Relaxed structures: MgCd2ZnS4

Hydrostatic pressure was applied to MgCd2ZnS4. The atoms and the lattice relaxed at each pressure.

MgCd2ZnS4 (Pmmm), at 3 GPa, relaxed in PBE:
{"group": "Pmmm", "cell": {"a": 3.742, "b": 5.29, "c": 7.477}, "sites": [["Cd", "2q", 0, 0, 0.2516], ["Mg", "1f", 0.5, 0.5, 0], ["S", "1b", 0.5, 0, 0], ["S", "1d", 0.5, 0, 0.5], ["S", "2r", 0, 0.5, 0.2566], ["Zn", "1h", 0.5, 0.5, 0.5]]}

MgCd2ZnS4 (Pmmm), at 6 GPa, relaxed in PBE:
{"group": "Pmmm", "cell": {"a": 3.704, "b": 5.235, "c": 7.398}, "sites": [["Cd", "2q", 0, 0, 0.2514], ["Mg", "1f", 0.5, 0.5, 0], ["S", "1b", 0.5, 0, 0], ["S", "1d", 0.5, 0, 0.5], ["S", "2r", 0, 0.5, 0.2564], ["Zn", "1h", 0.5, 0.5, 0.5]]}

MgCd2ZnS4 (Pmmm), at 9 GPa, relaxed in PBE:
{"group": "Pmmm", "cell": {"a": 3.67, "b": 5.187, "c": 7.329}, "sites": [["Cd", "2q", 0, 0, 0.2512], ["Mg", "1f", 0.5, 0.5, 0], ["S", "1b", 0.5, 0, 0], ["S", "1d", 0.5, 0, 0.5], ["S", "2r", 0, 0.5, 0.2562], ["Zn", "1h", 0.5, 0.5, 0.5]]}
